Ca2SbPtN2 (Pmmm)

Ca2SbPtN2 was built from Ca2IrPtN2 (Pmmm) by replacing Ir by Sb.

r2SCAN: meta-GGA DFT (our DFT code), gave the structure
PBEsol: plane-wave DFT (our DFT code), relaxed for itself

Computing times, on virtual CPUs of a shared AMD EPYC server
Method | k-points | One run
r2SCAN (our DFT code) | 10×10×5 | 56 s on 1 CPU
PBEsol (our DFT code) | 10×10×5 | 35 s on 1 CPU
mBEEF (VASP) | 10×10×5 | not given
One run is the wall time to compute the 6-atom cell from scratch, at fixed geometry with those k-points, plus any analysis of its bands, orbitals and charges, which differs between methods.

The cell's proportions changed by 25% as it relaxed. The plasma energy is the unscreened one, from the bands' slopes on the Fermi surface, which was sampled on a fine grid of its own, and not on the k-mesh. It is not the plasmon's energy, which is shifted by transitions between bands. Among metals that have been measured, Drude fits to optical data mostly come within 10% of such values for simple and noble metals. They are up to about 40% lower for transition metals and their compounds, and lower still for strongly correlated ones. The mean over directions is a root mean square. Spin-orbit coupling can matter with Pt: in tests on metals with 5d elements, it lowered the plasma energy by 5% typically and 17% at most. The product ρλ of resistivity and mean free path follows from the Fermi surface alone, which was sampled on a fine grid of its own, and not on the k-mesh. It assumes one mean free path λ for all electrons, and gives neither ρ nor λ by itself. The smaller it is, the less resistivity a thin film's or wire's surfaces add. As a guide to real films it is rough: among metals that have been measured, fits to resistivity against thickness match it for some, and are larger for most, at times tenfold. The mean over directions is a harmonic one. Spin-orbit coupling can matter with Pt: in tests on W and Pt, it raised ρλ by 10 to 25%.

data_Ca2SbPtN2
_symmetry_space_group_name_H-M 'Pmmm'
_symmetry_Int_Tables_number 47
_cell_length_a 3.732
_cell_length_b 4.326
_cell_length_c 6.784
_cell_angle_alpha 90
_cell_angle_beta 90
_cell_angle_gamma 90
loop_
_atom_site_label
_atom_site_fract_x
_atom_site_fract_y
_atom_site_fract_z
N1 0 0.5 0
N2 0.5 0 0.5
Ca1 0 0 0.2491
Sb1 0.5 0.5 0.5
Pt1 0.5 0.5 0

Property | Method and value
Formation energy (eV/atom) | r2SCAN gives −0.547, PBEsol gives −0.522
Volume per atom (Å³) | r2SCAN gives 18.25, PBEsol gives 17.77
Drude plasma energy (mean over directions), in eV | r2SCAN gives 4.83, PBEsol gives 4.75
Resistivity times mean free path, ρλ (mean over directions), in 10⁻¹⁶ Ω m² | r2SCAN gives 15.5, PBEsol gives 15.7

It has no band gap in r2SCAN. Local-orbital LDA in the program SIESTA disagrees on the formation energy, giving −0.831 eV/atom.

At 0 K, PBEsol finds an imaginary vibration in a supercell of 144 atoms, which may only come from too few k-points.